Relaxed structures: NiAl5

Films of NiAl5 with (110) faces were cut to different thicknesses. Each has the bulk's composition, and bare surfaces. The in-plane lattice was held at the bulk's, and all atoms relaxed.

NiAl5 (P4/mmm), relaxed in r2SCAN:
{"group": "P4/mmm", "cell": {"a": 2.795, "c": 11.166}, "sites": [["Al", "1d", 0.5, 0.5, 0.5], ["Al", "2g", 0, 0, 0.3192], ["Al", "2h", 0.5, 0.5, 0.1355], ["Ni", "1a", 0, 0, 0]]}

NiAl5 (P4/mmm), relaxed in PBEsol:
{"group": "P4/mmm", "cell": {"a": 2.799, "c": 11.247}, "sites": [["Al", "1d", 0.5, 0.5, 0.5], ["Al", "2g", 0, 0, 0.318], ["Al", "2h", 0.5, 0.5, 0.1338], ["Ni", "1a", 0, 0, 0]]}

NiAl5 (P4/mmm), relaxed in r2SCAN+rVV10:
{"group": "P4/mmm", "cell": {"a": 2.791, "c": 11.152}, "sites": [["Al", "1d", 0.5, 0.5, 0.5], ["Al", "2g", 0, 0, 0.319], ["Al", "2h", 0.5, 0.5, 0.1355], ["Ni", "1a", 0, 0, 0]]}

The (110) surface of NiAl5 (P4/mmm), 3.9 Å film, relaxed in r2SCAN:
12
Lattice="11.1656 0 0 0 3.9535 0 0 0 14.974" pbc="T T F"
Al 1.415 0 6.41
Al 9.751 0 6.41
Al 5.583 0 6.527
Al 3.387 1.977 6.511
Al 7.779 1.977 6.511
Ni 0 1.977 6.612
Ni 0 0 8.362
Al 5.583 1.977 8.447
Al 3.387 0 8.463
Al 7.779 0 8.463
Al 1.415 1.977 8.564
Al 9.751 1.977 8.564

The (110) surface of NiAl5 (P4/mmm), 3.9 Å film, relaxed in PBEsol:
12
Lattice="11.2458 0 0 0 3.9591 0 0 0 14.974" pbc="T T F"
Al 1.419 0 6.4
Al 9.827 0 6.4
Al 5.623 0 6.51
Al 3.413 1.98 6.503
Al 7.833 1.98 6.503
Ni 0 1.98 6.622
Ni 0 0 8.352
Al 3.413 0 8.471
Al 7.833 0 8.471
Al 5.623 1.98 8.464
Al 1.419 1.98 8.574
Al 9.827 1.98 8.574

The (110) surface of NiAl5 (P4/mmm), 3.9 Å film, relaxed in r2SCAN+rVV10:
12
Lattice="11.152 0 0 0 3.9475 0 0 0 14.974" pbc="T T F"
Al 1.414 0 6.406
Al 9.738 0 6.406
Al 5.576 0 6.521
Al 3.383 1.974 6.508
Al 7.769 1.974 6.508
Ni 0 1.974 6.615
Ni 0 0 8.359
Al 3.383 0 8.466
Al 7.769 0 8.466
Al 5.576 1.974 8.453
Al 1.414 1.974 8.568
Al 9.738 1.974 8.568

The (110) surface of NiAl5 (P4/mmm), 5.9 Å film, relaxed in r2SCAN:
18
Lattice="11.1656 0 0 0 3.9535 0 0 0 16.948" pbc="T T F"
Al 1.439 0 6.428
Al 5.583 0 6.42
Al 9.726 0 6.428
Al 3.483 1.977 6.418
Al 7.683 1.977 6.418
Ni 0 1.977 6.662
Ni 0 0 8.474
Al 3.537 0 8.474
Al 7.629 0 8.474
Al 1.533 1.977 8.474
Al 5.583 1.977 8.474
Al 9.633 1.977 8.474
Ni 0 1.977 10.286
Al 1.439 0 10.52
Al 5.583 0 10.528
Al 9.726 0 10.52
Al 3.483 1.977 10.53
Al 7.683 1.977 10.53

The (110) surface of NiAl5 (P4/mmm), 5.9 Å film, relaxed in PBEsol:
18
Lattice="11.2458 0 0 0 3.9591 0 0 0 16.948" pbc="T T F"
Al 1.435 0 6.414
Al 5.623 0 6.4
Al 9.81 0 6.414
Al 3.516 1.98 6.403
Al 7.729 1.98 6.403
Ni 0 1.98 6.678
Ni 0 0 8.474
Al 3.566 0 8.474
Al 7.68 0 8.474
Al 1.549 1.98 8.474
Al 5.623 1.98 8.474
Al 9.697 1.98 8.474
Ni 0 1.98 10.271
Al 1.435 0 10.534
Al 5.623 0 10.548
Al 9.81 0 10.534
Al 3.516 1.98 10.545
Al 7.729 1.98 10.545

The (110) surface of NiAl5 (P4/mmm), 5.9 Å film, relaxed in r2SCAN+rVV10:
18
Lattice="11.152 0 0 0 3.9475 0 0 0 16.948" pbc="T T F"
Al 1.436 0 6.425
Al 5.576 0 6.42
Al 9.716 0 6.425
Al 3.477 1.974 6.415
Al 7.675 1.974 6.415
Ni 0 1.974 6.669
Ni 0 0 8.474
Al 3.533 0 8.474
Al 7.619 0 8.474
Al 1.535 1.974 8.474
Al 5.576 1.974 8.474
Al 9.617 1.974 8.474
Ni 0 1.974 10.279
Al 1.436 0 10.523
Al 5.576 0 10.528
Al 9.716 0 10.523
Al 3.477 1.974 10.533
Al 7.675 1.974 10.533

The (110) surface of NiAl5 (P4/mmm), 7.9 Å film, relaxed in r2SCAN:
24
Lattice="11.1656 0 0 0 3.9535 0 0 0 18.9221" pbc="T T F"
Al 1.426 0 6.439
Al 5.583 0 6.387
Al 9.74 0 6.439
Al 3.461 1.977 6.42
Al 7.705 1.977 6.42
Ni 0 1.977 6.701
Al 3.58 0 8.421
Al 7.585 0 8.421
Al 5.583 1.977 8.417
Ni 0 0 8.518
Al 1.547 1.977 8.489
Al 9.618 1.977 8.489
Al 1.547 0 10.433
Al 9.618 0 10.433
Ni 0 1.977 10.404
Al 5.583 0 10.505
Al 3.58 1.977 10.501
Al 7.585 1.977 10.501
Ni 0 0 12.221
Al 3.461 0 12.502
Al 7.705 0 12.502
Al 1.426 1.977 12.483
Al 5.583 1.977 12.535
Al 9.74 1.977 12.483

The (110) surface of NiAl5 (P4/mmm), 7.9 Å film, relaxed in PBEsol:
24
Lattice="11.2458 0 0 0 3.9591 0 0 0 18.9221" pbc="T T F"
Al 1.424 0 6.423
Al 5.623 0 6.365
Al 9.822 0 6.423
Al 3.485 1.98 6.402
Al 7.761 1.98 6.402
Ni 0 1.98 6.71
Al 3.608 0 8.415
Al 7.638 0 8.415
Al 5.623 1.98 8.413
Ni 0 0 8.518
Al 1.552 1.98 8.49
Al 9.694 1.98 8.49
Al 1.552 0 10.432
Al 9.694 0 10.432
Ni 0 1.98 10.404
Al 5.623 0 10.509
Al 3.608 1.98 10.507
Al 7.638 1.98 10.507
Ni 0 0 12.212
Al 3.485 0 12.52
Al 7.761 0 12.52
Al 1.424 1.98 12.499
Al 9.822 1.98 12.499
Al 5.623 1.98 12.557

The (110) surface of NiAl5 (P4/mmm), 7.9 Å film, relaxed in r2SCAN+rVV10:
24
Lattice="11.152 0 0 0 3.9475 0 0 0 18.9221" pbc="T T F"
Al 1.422 0 6.438
Al 5.576 0 6.388
Al 9.73 0 6.438
Al 3.455 1.974 6.418
Al 7.697 1.974 6.418
Ni 0 1.974 6.709
Al 3.575 0 8.421
Al 7.577 0 8.421
Al 5.576 1.974 8.418
Ni 0 0 8.521
Al 1.548 1.974 8.491
Al 9.604 1.974 8.491
Al 1.548 0 10.431
Al 9.604 0 10.431
Ni 0 1.974 10.401
Al 5.576 0 10.504
Al 3.575 1.974 10.501
Al 7.577 1.974 10.501
Ni 0 0 12.214
Al 3.455 0 12.504
Al 7.697 0 12.504
Al 1.422 1.974 12.484
Al 5.576 1.974 12.534
Al 9.73 1.974 12.484

The (110) surface of NiAl5 (P4/mmm), 9.9 Å film, relaxed in r2SCAN:
30
Lattice="11.1656 0 0 0 3.9535 0 0 0 20.8961" pbc="T T F"
Al 5.583 0 6.407
Al 3.407 1.977 6.437
Al 7.759 1.977 6.437
Al 1.422 0 6.459
Al 9.744 0 6.459
Ni 0 1.977 6.709
Al 3.542 0 8.429
Al 7.624 0 8.429
Al 5.583 1.977 8.403
Al 1.534 1.977 8.51
Al 9.631 1.977 8.51
Ni 0 0 8.553
Al 1.558 0 10.448
Al 5.583 0 10.448
Al 9.608 0 10.448
Ni 0 1.977 10.448
Al 3.607 1.977 10.448
Al 7.558 1.977 10.448
Ni 0 0 12.343
Al 1.534 1.977 12.386
Al 9.631 1.977 12.386
Al 3.542 0 12.467
Al 7.624 0 12.467
Al 5.583 1.977 12.493
Ni 0 1.977 14.187
Al 1.422 0 14.437
Al 9.744 0 14.437
Al 5.583 0 14.489
Al 3.407 1.977 14.459
Al 7.759 1.977 14.459

The (110) surface of NiAl5 (P4/mmm), 9.9 Å film, relaxed in PBEsol:
30
Lattice="11.2458 0 0 0 3.9591 0 0 0 20.8961" pbc="T T F"
Al 1.424 0 6.435
Al 5.623 0 6.37
Al 9.822 0 6.435
Al 3.431 1.98 6.4
Al 7.815 1.98 6.4
Ni 0 1.98 6.708
Al 3.57 0 8.418
Al 7.676 0 8.418
Al 5.623 1.98 8.39
Ni 0 0 8.542
Al 1.539 1.98 8.505
Al 9.707 1.98 8.505
Al 1.555 0 10.448
Al 5.623 0 10.448
Al 9.691 0 10.448
Ni 0 1.98 10.448
Al 3.634 1.98 10.448
Al 7.611 1.98 10.448
Ni 0 0 12.354
Al 1.539 1.98 12.391
Al 9.707 1.98 12.391
Al 3.57 0 12.478
Al 7.676 0 12.478
Al 5.623 1.98 12.506
Ni 0 1.98 14.188
Al 1.424 0 14.461
Al 5.623 0 14.526
Al 9.822 0 14.461
Al 3.431 1.98 14.496
Al 7.815 1.98 14.496

The (110) surface of NiAl5 (P4/mmm), 9.9 Å film, relaxed in r2SCAN+rVV10:
30
Lattice="11.152 0 0 0 3.9475 0 0 0 20.8961" pbc="T T F"
Al 5.576 0 6.409
Al 3.402 1.974 6.438
Al 7.75 1.974 6.438
Al 1.419 0 6.461
Al 9.733 0 6.461
Ni 0 1.974 6.718
Al 3.537 0 8.431
Al 7.615 0 8.431
Al 5.576 1.974 8.405
Al 1.534 1.974 8.514
Al 9.618 1.974 8.514
Ni 0 0 8.556
Al 1.556 0 10.448
Al 5.576 0 10.448
Al 9.596 0 10.448
Ni 0 1.974 10.448
Al 3.602 1.974 10.448
Al 7.549 1.974 10.448
Ni 0 0 12.34
Al 1.534 1.974 12.382
Al 9.618 1.974 12.382
Al 3.537 0 12.465
Al 7.615 0 12.465
Al 5.576 1.974 12.491
Ni 0 1.974 14.178
Al 1.419 0 14.436
Al 9.733 0 14.436
Al 5.576 0 14.487
Al 3.402 1.974 14.458
Al 7.75 1.974 14.458
